Sm11Ni4In9 (Cmmm)

The starting structure is Materials Project mp-1191859.

Method
VASP relaxed the atoms and the lattice in PBE, with PBE PAW potentials (Ni_pv, In_d, Sm_3), a 520 eV cutoff, Gaussian smearing of 0.1 eV and 2×2×7 k-points along the computed cell's own vectors. The spins are collinear and spin–orbit coupling is left out, so no moment has an orbital part. An atom's moment is the part within a sphere round it, so the atoms' moments needn't add up to the cell's.

Computing times, on virtual CPUs of a shared Intel Xeon server
Method | k-points | Work | Runs | Total CPU time
PBE (VASP) | 2×2×7 | 1 cell of 24 atoms, relaxed | 5 | 8.1 h
A total includes any relaxation, mostly from another method's geometry, and further runs for band edges, spin states, other properties or references, whose cells and meshes can differ.

The 4f electrons of Sm are frozen in the core, as in Sm³⁺, so no computed moment includes theirs. By Hund's rules the free ion has 0.71 μB, from spin and orbit together, and a crystal's field can lower that. The PBE formation energy is against the pure elements, each relaxed by the same method, and has no fitted corrections. In a test on known compounds, such values lay typically 0.05 eV per atom from measured enthalpies, and over 0.18 in one case of ten. It doesn't show whether the crystal is stable against other compounds.

Results
Property | Method and value
Net spin moment of the 24-atom cell, without the 4f electrons of Sm | PBE gives 0.00 μB
Formation energy | PBE gives −0.512 eV/atom
Volume | PBE gives 25.12 Å³ per atom

In PBE the state given has no atom with a moment of 0.1 μB or more, and no gap or one of under 0.1 eV. Its spins started with sizes of 1.5 μB on Ni. The crystal was first relaxed from a start with parallel spins, and two other patterns of signs were then tried at that geometry. Both ended with much the same moments as the first. An order that wasn't tried may lie lower. The relaxation kept the symmetry of the atoms and their starting spins. Any distortions of under 0.02 Å were then averaged out.

Structure
The crystal is orthorhombic (Cmmm). Its 24-atom cell in fractional coordinates:
a, b, c = 13.256, 13.256, 3.716 Å; α, β, γ = 90°, 90°, 112.56°
Ni 0.4493 0.2472 0.5
Ni 0.5507 0.7528 0.5
Ni 0.2472 0.4493 0.5
Ni 0.7528 0.5507 0.5
In 0.3677 0.8401 0.5
In 0.6323 0.1599 0.5
In 0.8401 0.3677 0.5
In 0.1599 0.6323 0.5
In 0.2197 0.0787 0.5
In 0.7803 0.9213 0.5
In 0.0787 0.2197 0.5
In 0.9213 0.7803 0.5
In 0.5 0.5 0.5
Sm 0.4168 0.0795 0
Sm 0.5832 0.9205 0
Sm 0.0795 0.4168 0
Sm 0.9205 0.5832 0
Sm 0.1609 0.8391 0
Sm 0.8391 0.1609 0
Sm 0.3742 0.6258 0
Sm 0.6258 0.3742 0
Sm 0.3124 0.3124 0
Sm 0.6876 0.6876 0
Sm 0 0 0

Spin moments in μB, without the 4f electrons of Sm, in the same order of atoms:
PBE: 0.00 0.00 0.00 0.00 0.00 0.00 0.00 0.00 0.00 0.00 0.00 0.00 0.00 0.00 0.00 0.00 0.00 0.00 0.00 0.00 0.00 0.00 0.00 0.00